Cubic Sc6In2CN from first principles

Sc6In2CN was built from Sc3InN (Pm-3m) by replacing 50% of the N by C in an ordered pattern.

Method
The DFT code relaxed the cell in PBE, with the DFT code's soft PAW datasets, plane waves to 420 eV, Gaussian smearing of 0.1 eV. A copy was also relaxed with the machine-learned potential SevenNet-l3i5 and r2SCAN.

Computing times, on virtual CPUs of a shared Intel Xeon (Granite Rapids) server
Method | k-points | One run
PBE | 7×7×7 | 46 s on 1 CPU
r2SCAN | 7×7×7 | 25 s on 1 CPU
SevenNet-l3i5 | n/a | under 1 s on 1 CPU
One run is the wall time to compute the 10-atom cell from scratch, at fixed geometry with those k-points, plus any analysis of its bands, orbitals and charges, which differs between methods.

The density of states is a broadened average over interpolated bands, and can be 20% or more from the value at the Fermi level itself. The formation energy's elemental references include diamond-cubic C.

Structure
The crystal is cubic (Fm-3m). Its primitive cell in extended XYZ format, in Å:
10
Lattice="4.5103 0 4.5103 0 4.5103 4.5103 -4.5103 0 4.5103" pbc="T T T"
C -2.255 2.255 6.765
N 2.255 2.255 6.765
Sc 2.255 2.255 9.015
Sc 2.255 2.255 4.516
Sc 2.255 4.505 6.765
Sc 2.255 0.006 6.765
Sc 4.505 2.255 6.765
Sc 0.006 2.255 6.765
In 0 0 0
In 0 0 4.51

Properties
Property | Method and value
Formation energy (eV/atom) | PBE gives −0.923, SevenNet-l3i5 gives −0.921, r2SCAN gives −1.085
Volume per atom (Å³) | PBE gives 18.35, SevenNet-l3i5 gives 18.40, r2SCAN gives 18.20
Bulk modulus (GPa) | PBE gives 102, SevenNet-l3i5 gives 94, r2SCAN gives 109
Density of states within 0.4 eV of E_F (states/eV per atom) | PBE gives 0.35, r2SCAN gives 0.32
Shear modulus (GPa) | PBE gives 82, SevenNet-l3i5 gives 55, r2SCAN gives 90

It has no band gap in PBE, and the states at the Fermi level are mainly Sc d.

Stability
At 0 K, PBE finds no imaginary vibration at the zone centre. Its PBE energy of mixing from Sc3InN and Sc3InC in the Pm-3m structure is −9 meV/atom.